Monoclinic In3Al3AsSb5 from first principles

The starting structure is that of InSb (F-43m), with 1/2 of the In replaced by Al and 1/6 of the Sb replaced by As in one ordered arrangement.

Method
We optimised the atoms and lattice with plane-wave PBEsol in VASP, keeping the symmetry. For comparison we relaxed it with the machine-learned potential PET-OMAD-S.

Computing times, on virtual CPUs of a shared server
Method | k-points | One run
PBEsol (VASP) | 4×7×3 | 4.8 min on 2 CPUs
PET-OMAD-S | n/a | under 1 s on 1 CPU
One run is the wall time to compute the 12-atom cell from scratch, at fixed geometry with those k-points, plus any analysis of its bands, orbitals and charges, which differs between methods.

Properties
Property | PBEsol | PET-OMAD-S
Formation energy (eV/atom) | −0.109 | −0.112
Volume per atom (Å³) | 30.67 | 30.54
Bulk modulus (GPa) | n/a | 47

It has no band gap in PBEsol.

Stability
At 0 K, PET-OMAD-S finds no imaginary vibration in a supercell of 24 atoms.

Structure
The crystal is monoclinic (Pm). Its primitive cell in POSCAR format:
In3Al3AsSb5
1.0
7.6707 0 0.008
0 -4.4246 0
-0.0113 0 -10.8424
Al As In Sb
3 1 3 5
Direct
0.0039 0 0.0187
0.4978 0.5 0.9982
0.1525 0.5 0.3184
0.0143 0 0.2477
0.6817 0 0.3244
0.838 0.5 0.6797
0.3277 0 0.6621
0.4871 0.5 0.2427
0.16 0.5 0.564
0.3288 0 0.9222
0.6702 0 0.5831
0.838 0.5 0.9387